Crystal record: Ba6N2BiSb (P-6m2)

This crystal was built from Ba3NSb (P63/mmc) by replacing 50% of the Sb by Bi in an ordered pattern.

Our DFT code relaxed the cell in PBE, with our DFT code's soft PAW datasets, plane waves to 420 eV, Gaussian smearing of 0.02 eV. That geometry also served for the hybrid HSE03 (VASP). A copy was also relaxed with the machine-learned potential PET-OMAD-S and RPBE (VASP).

Computing times, on virtual CPUs of a shared Intel Xeon (Granite Rapids) server
Method | k-points | One run
PBE (our DFT code) | 4×4×4 | 25 s on 1 CPU
RPBE (VASP) | 4×4×4 | not given
r2SCAN (our DFT code) | 4×4×4 | 39 s on 1 CPU
HSE03 (VASP) | 2×2×2 | not given
PET-OMAD-S | n/a | under 1 s on 1 CPU
One run is the wall time to compute the 10-atom cell from scratch, at fixed geometry with those k-points, plus any analysis of its bands, orbitals and charges, which differs between methods.

Spin-orbit coupling is left out of the properties listed below, though the crystal holds Bi.

Property | PBE | HSE03 | PET-OMAD-S | RPBE
Band gap (eV) | 0.84 | 1.19 | n/a | 0.83
Formation energy (eV/atom) | −0.850 | n/a | −0.863 | −0.719
Volume per atom (Å³) | 34.28 | n/a | 32.72 | 36.66
Bulk modulus (GPa) | 26 | n/a | n/a | n/a
Harmonic-mean electron mass (m_e) | 0.359 | n/a | n/a | 0.210
Harmonic-mean hole mass (m_e) | 0.21 | n/a | n/a | 0.18

In PBE the gap is direct; the valence edge is mainly N p and Bi p; the conduction edge is mainly Ba d. In VASP, PBE gives a band gap of 0.72 eV and a harmonic-mean electron mass of 0.327 m_e. Local-orbital vdW-DF-C09 in the program SIESTA disagrees on the formation energy, giving −1.182 eV/atom.

At 0 K, PBE finds no imaginary vibration at the zone centre, though PET-OMAD-S finds almost no stiffness against one strain.

The crystal is hexagonal (P-6m2). Its primitive cell in extended XYZ format, in Å:
10
Lattice="7.6733 0 0 -3.8366 6.6453 0 0 0 6.7222" pbc="T T T"
N 0 0 3.36
N 0 0 0.001
Bi 3.837 2.215 1.681
Sb 0 4.43 5.042
Ba 2.016 5.594 1.681
Ba 5.857 1.049 5.042
Ba 0 2.102 1.681
Ba 3.837 4.548 5.042
Ba 1.816 1.049 5.042
Ba -2.016 5.594 1.681